YGaS2H2 (Pmm2)

YGaS2H2 was built from YGaSe2H2 (Pmm2; itself made from YSeH by substitution) by replacing Se by S.

Method
PBEsol: plane-wave DFT (GPAW), gave the structure
PET-MAD-S 1.6: machine-learned potential, relaxed for itself

Computing times, on virtual CPUs of a shared server
Method | k-points | One run
PBEsol (GPAW) | 10×9×6 | 80 s on 2 CPUs
PET-MAD-S 1.6 | n/a | under 1 s on 1 CPU
One run is the wall time to compute the 6-atom cell from scratch, at fixed geometry with those k-points, plus any analysis of its bands, orbitals and charges, which differs between methods.

A machine-learned potential finds that this structure, once disturbed, distorts and gains at least 297 meV per atom. The density of states is a broadened average over interpolated bands, and can be 20% or more from the value at the Fermi level itself. The formation energy's elemental references include the S8 molecule.

Structure
{"space_group": "Pmm2 (No. 25)", "abc_angstrom": [3.551, 3.684, 6.269], "angles": [90, 90, 90], "sites": [["H", "1a", 0, 0, 0.6961], ["H", "1c", 0.5, 0, 0.1196], ["Ga", "1a", 0, 0, 0.9851], ["S", "1d", 0.5, 0.5, 0.8416], ["S", "1b", 0, 0.5, 0.353], ["Y", "1c", 0.5, 0, 0.5046]]}

Properties
Property | PBEsol | PET-MAD-S 1.6
Formation energy (eV/atom) | −0.664 | −0.726
Volume per atom (Å³) | 13.67 | 13.80
Density of states at E_F (states/eV per atom) | 0.36 | n/a

It has no band gap in PBEsol.

Stability
At 0 K, PET-MAD-S 1.6 finds it unstable, with imaginary vibration at the zone centre (down to 619i cm⁻¹).